Relaxed structures: NiCuAl3

In NiCuAl3, one Al atom in 18 (next to 6 Al, 2 Cu and 3 Ni) was replaced by Si, Ge or Cd. All runs used one cell of 30 atoms, in which the atoms and the lattice relaxed.

Si substituting for Al (next to 6 Al, 2 Cu and 3 Ni) in NiCuAl3 (P3m1), 1 in 18, relaxed in PBE (VASP):
{"group": "P31m", "cell": {"a": 7.11, "c": 9.799}, "sites": [["Al", "1a", 0, 0, 0.6725], ["Al", "2b", "1/3", "2/3", 0.1741], ["Al", "2b", "1/3", "2/3", 0.6736], ["Al", "3c", 0, 0.3336, 0.5163], ["Al", "3c", 0, 0.337, 0.0154], ["Al", "3c", 0, 0.6672, 0.3177], ["Al", "3c", 0, 0.6679, 0.8184], ["Cu", "1a", 0, 0, 0.4181], ["Cu", "1a", 0, 0, 0.9246], ["Cu", "2b", "1/3", "2/3", 0.4229], ["Cu", "2b", "1/3", "2/3", 0.9229], ["Ni", "3c", 0, 0.6682, 0.5688], ["Ni", "3c", 0, 0.6744, 0.0719], ["Si", "1a", 0, 0, 0.1719]]}

Ge substituting for Al (next to 6 Al, 2 Cu and 3 Ni) in NiCuAl3 (P3m1), 1 in 18, relaxed in PBE (VASP):
{"group": "P31m", "cell": {"a": 7.128, "c": 9.825}, "sites": [["Al", "1a", 0, 0, 0.6738], ["Al", "2b", "1/3", "2/3", 0.1732], ["Al", "2b", "1/3", "2/3", 0.6734], ["Al", "3c", 0, 0.3338, 0.5173], ["Al", "3c", 0, 0.3361, 0.0127], ["Al", "3c", 0, 0.662, 0.3185], ["Al", "3c", 0, 0.6672, 0.8181], ["Cu", "1a", 0, 0, 0.4245], ["Cu", "1a", 0, 0, 0.9232], ["Cu", "2b", "1/3", "2/3", 0.423], ["Cu", "2b", "1/3", "2/3", 0.9222], ["Ge", "1a", 0, 0, 0.1764], ["Ni", "3c", 0, 0.6682, 0.569], ["Ni", "3c", 0, 0.6686, 0.0704]]}

Cd substituting for Al (next to 6 Al, 2 Cu and 3 Ni) in NiCuAl3 (P3m1), 1 in 18, relaxed in PBE (VASP):
{"group": "P31m", "cell": {"a": 7.139, "c": 9.923}, "sites": [["Al", "1a", 0, 0, 0.6762], ["Al", "2b", "1/3", "2/3", 0.1718], ["Al", "2b", "1/3", "2/3", 0.673], ["Al", "3c", 0, 0.3284, 0.012], ["Al", "3c", 0, 0.3335, 0.5168], ["Al", "3c", 0, 0.6619, 0.3196], ["Al", "3c", 0, 0.665, 0.8177], ["Cd", "1a", 0, 0, 0.1813], ["Cu", "1a", 0, 0, 0.4364], ["Cu", "1a", 0, 0, 0.9189], ["Cu", "2b", "1/3", "2/3", 0.4232], ["Cu", "2b", "1/3", "2/3", 0.922], ["Ni", "3c", 0, 0.6532, 0.0658], ["Ni", "3c", 0, 0.6652, 0.5704]]}
